Tetragonal Eu2AgGa10Si2 from first principles

The starting structure is that of Pr2PdGa12 (P4/nbm), with Pr replaced by Eu, the Ga on one of its sites replaced by Si, and Pd replaced by Ag.

VASP relaxed the atoms and the lattice in PBE+U, with PBE PAW potentials (Si, Ga_d, Ag, Eu), a 520 eV cutoff, Gaussian smearing of 0.1 eV, U = 6 eV on Eu f and 4×4×2 k-points along the computed cell's own vectors. The spins are collinear and spin–orbit coupling is left out, so no moment has an orbital part. An atom's moment is the part within a sphere round it, so the atoms' moments needn't add up to the cell's. In a test, a search of spin orders like the one below ended with antiparallel spins for three in four known antiferromagnets, and with parallel ones for seven in eight ferromagnets.

Computing times, on virtual CPUs of a shared Intel Xeon server
Method | k-points | Work | Runs | Total CPU time
PBE+U (VASP) | 4×4×2 | 1 cell of 30 atoms, relaxed | 6 | 24 h
A total includes any relaxation, mostly from another method's geometry, and further runs for band edges, spin states, other properties or references, whose cells and meshes can differ.

The PBE+U formation energy is against the pure elements, each relaxed by the same method, and has no fitted corrections. In a test on known compounds, such values lay typically 0.05 eV per atom from measured enthalpies, and over 0.18 in one case of ten. It doesn't show whether the crystal is stable against other compounds.

The crystal is tetragonal (P4/nbm). Its 30-atom cell in POSCAR format:
Eu2AgGa10Si2
1.0
6.3156 0 0
0 6.3156 0
0 0 15.4104
Si Ga Ag Eu
4 20 2 4
Direct
0 0 0.1821
0.5 0.5 0.1821
0.5 0.5 0.8179
0 0 0.8179
0 0 0.3435
0.5 0.5 0.3435
0.5 0.5 0.6565
0 0 0.6565
0.2501 0.7501 0.9077
0.7501 0.7499 0.9077
0.2499 0.2501 0.9077
0.7499 0.2499 0.9077
0.2499 0.7499 0.0923
0.7499 0.7501 0.0923
0.2501 0.2499 0.0923
0.7501 0.2501 0.0923
0.3258 0.8258 0.4302
0.8258 0.6742 0.4302
0.1742 0.3258 0.4302
0.6742 0.1742 0.4302
0.1742 0.6742 0.5698
0.6742 0.8258 0.5698
0.3258 0.1742 0.5698
0.8258 0.3258 0.5698
0.5 0 0
0 0.5 0
0.5 0 0.2458
0 0.5 0.2458
0 0.5 0.7542
0.5 0 0.7542

Spin moments in μB, in the same order of atoms:
PBE+U: −0.01 −0.01 0.01 0.01 0.00 0.00 0.00 0.00 0.00 0.00 0.00 0.00 0.00 0.00 0.00 0.00 0.00 0.00 0.00 0.00 0.00 0.00 0.00 0.00 0.00 0.00 6.73 6.73 −6.73 −6.73

Net spin moment of the 30-atom cell: PBE+U gives 0.00 μB
Formation energy: PBE+U gives −0.235 eV/atom
Volume: PBE+U gives 20.49 Å³ per atom

In PBE+U the state given has antiparallel spins that cancel, and no gap or one of under 0.1 eV. Its spins started with sizes of 7 μB on Eu. The crystal was first relaxed from a start with parallel spins, and two other patterns of signs were then tried at that geometry. The lower lay 3 meV per atom of Eu below the first state, so it was relaxed in its turn and is the one given. The first had parallel spins, with a net moment of 28.12 μB for this cell. So small a difference leaves the true order open. The relaxation kept the symmetry of the atoms and their starting spins. Any distortions of under 0.02 Å were then averaged out.